Relaxed structures: Ca2GaSi

In Ca2GaSi, every Ga atom was replaced by Al, Zn or Ge. Each began in the structure of Ca2GaSi, and the atoms and the lattice relaxed within its symmetry.

Ca2GaSi (Amm2), relaxed in optB88-vdW (VASP):
{"group": "Amm2", "cell": {"a": 4.092, "b": 4.41, "c": 10.946}, "sites": [["Ca", "2a", 0, 0, 0.9999], ["Ca", "2b", 0.5, 0, 0.7191], ["Ga", "2a", 0, 0, 0.291], ["Si", "2b", 0.5, 0, 0.4312]]}

Ca2GaSi (Amm2), relaxed in SCAN (VASP):
{"group": "Amm2", "cell": {"a": 4.078, "b": 4.418, "c": 11.005}, "sites": [["Ca", "2a", 0, 0, 0.0001], ["Ca", "2b", 0.5, 0, 0.7191], ["Ga", "2a", 0, 0, 0.293], ["Si", "2b", 0.5, 0, 0.429]]}

Ca2GaSi (Amm2), relaxed in r2SCAN-L (VASP):
{"group": "Amm2", "cell": {"a": 4.07, "b": 4.415, "c": 10.938}, "sites": [["Ca", "2a", 0, 0, 0.9998], ["Ca", "2b", 0.5, 0, 0.719], ["Ga", "2a", 0, 0, 0.2927], ["Si", "2b", 0.5, 0, 0.4296]]}

Ca2AlSi (Amm2), relaxed in optB88-vdW (VASP):
{"group": "Amm2", "cell": {"a": 4.119, "b": 4.474, "c": 11.107}, "sites": [["Al", "2a", 0, 0, 0.2953], ["Ca", "2a", 0, 0, 0.9997], ["Ca", "2b", 0.5, 0, 0.7156], ["Si", "2b", 0.5, 0, 0.4306]]}

Ca2AlSi (Amm2), relaxed in SCAN (VASP):
{"group": "Amm2", "cell": {"a": 4.114, "b": 4.492, "c": 11.172}, "sites": [["Al", "2a", 0, 0, 0.2972], ["Ca", "2a", 0, 0, 0.9998], ["Ca", "2b", 0.5, 0, 0.7155], ["Si", "2b", 0.5, 0, 0.4286]]}

Ca2ZnSi (Amm2), relaxed in PBEsol (our DFT code):
{"group": "Amm2", "cell": {"a": 4.155, "b": 4.358, "c": 10.797}, "sites": [["Ca", "2a", 0, 0, 0.9997], ["Ca", "2b", 0.5, 0, 0.7162], ["Si", "2b", 0.5, 0, 0.4235], ["Zn", "2a", 0, 0, 0.3017]]}

Ca2ZnSi (Amm2), relaxed in optB88-vdW (VASP):
{"group": "Amm2", "cell": {"a": 4.2, "b": 4.371, "c": 10.822}, "sites": [["Ca", "2a", 0, 0, 0.9995], ["Ca", "2b", 0.5, 0, 0.7168], ["Si", "2b", 0.5, 0, 0.4265], ["Zn", "2a", 0, 0, 0.2983]]}

Ca2ZnSi (Amm2), relaxed in SCAN (VASP):
{"group": "Amm2", "cell": {"a": 4.174, "b": 4.412, "c": 10.847}, "sites": [["Ca", "2a", 0, 0, 0.999], ["Ca", "2b", 0.5, 0, 0.7169], ["Si", "2b", 0.5, 0, 0.4232], ["Zn", "2a", 0, 0, 0.302]]}

Ca2ZnSi (Amm2), relaxed in r2SCAN-L (VASP):
{"group": "Amm2", "cell": {"a": 4.176, "b": 4.388, "c": 10.862}, "sites": [["Ca", "2a", 0, 0, 0.9993], ["Ca", "2b", 0.5, 0, 0.7169], ["Si", "2b", 0.5, 0, 0.4243], ["Zn", "2a", 0, 0, 0.3006]]}

Ca2GeSi (Amm2), relaxed in PBEsol (our DFT code):
{"group": "Amm2", "cell": {"a": 3.919, "b": 4.481, "c": 10.699}, "sites": [["Ca", "2a", 0, 0, 0.9987], ["Ca", "2b", 0.5, 0, 0.7216], ["Ge", "2a", 0, 0, 0.2878], ["Si", "2b", 0.5, 0, 0.4329]]}

Ca2GeSi (Amm2), relaxed in optB88-vdW (VASP):
{"group": "Amm2", "cell": {"a": 3.97, "b": 4.524, "c": 10.736}, "sites": [["Ca", "2a", 0, 0, 0.9977], ["Ca", "2b", 0.5, 0, 0.7225], ["Ge", "2a", 0, 0, 0.2856], ["Si", "2b", 0.5, 0, 0.4353]]}

Ca2GeSi (Amm2), relaxed in SCAN (VASP):
{"group": "Amm2", "cell": {"a": 3.95, "b": 4.546, "c": 10.717}, "sites": [["Ca", "2a", 0, 0, 0.9977], ["Ca", "2b", 0.5, 0, 0.723], ["Ge", "2a", 0, 0, 0.2875], ["Si", "2b", 0.5, 0, 0.4329]]}

Ca2GeSi (Amm2), relaxed in r2SCAN-L (VASP):
{"group": "Amm2", "cell": {"a": 3.944, "b": 4.524, "c": 10.689}, "sites": [["Ca", "2a", 0, 0, 0.9975], ["Ca", "2b", 0.5, 0, 0.7224], ["Ge", "2a", 0, 0, 0.2876], ["Si", "2b", 0.5, 0, 0.4336]]}

Ca2AlSi (Amm2), held on the lattice of Ca2GaSi, relaxed in r2SCAN (our DFT code):
{"group": "Amm2", "cell": {"a": 4.084, "b": 4.44, "c": 11.02}, "sites": [["Al", "2a", 0, 0, 0.2965], ["Ca", "2a", 0, 0, 0], ["Ca", "2b", 0.5, 0, 0.7152], ["Si", "2b", 0.5, 0, 0.4294]]}

Ca2AlSi (Amm2), held on the lattice of Ca2GaSi, relaxed in PBEsol (our DFT code):
{"group": "Amm2", "cell": {"a": 4.053, "b": 4.383, "c": 10.935}, "sites": [["Al", "2a", 0, 0, 0.2957], ["Ca", "2a", 0, 0, 0.0005], ["Ca", "2b", 0.5, 0, 0.7146], ["Si", "2b", 0.5, 0, 0.4304]]}

Ca2AlSi (Amm2), held on the lattice of Ca2GaSi, relaxed in optB88-vdW (VASP):
{"group": "Amm2", "cell": {"a": 4.092, "b": 4.41, "c": 10.946}, "sites": [["Al", "2a", 0, 0, 0.2947], ["Ca", "2a", 0, 0, 0.0004], ["Ca", "2b", 0.5, 0, 0.7151], ["Si", "2b", 0.5, 0, 0.4309]]}

Ca2AlSi (Amm2), held on the lattice of Ca2GaSi, relaxed in SCAN (VASP):
{"group": "Amm2", "cell": {"a": 4.077, "b": 4.418, "c": 11.006}, "sites": [["Al", "2a", 0, 0, 0.2966], ["Ca", "2a", 0, 0, 0.0004], ["Ca", "2b", 0.5, 0, 0.7149], ["Si", "2b", 0.5, 0, 0.4293]]}

Ca2AlSi (Amm2), held on the lattice of Ca2GaSi, relaxed in r2SCAN-L (VASP):
{"group": "Amm2", "cell": {"a": 4.07, "b": 4.416, "c": 10.94}, "sites": [["Al", "2a", 0, 0, 0.2959], ["Ca", "2a", 0, 0, 0.9999], ["Ca", "2b", 0.5, 0, 0.7154], ["Si", "2b", 0.5, 0, 0.4298]]}
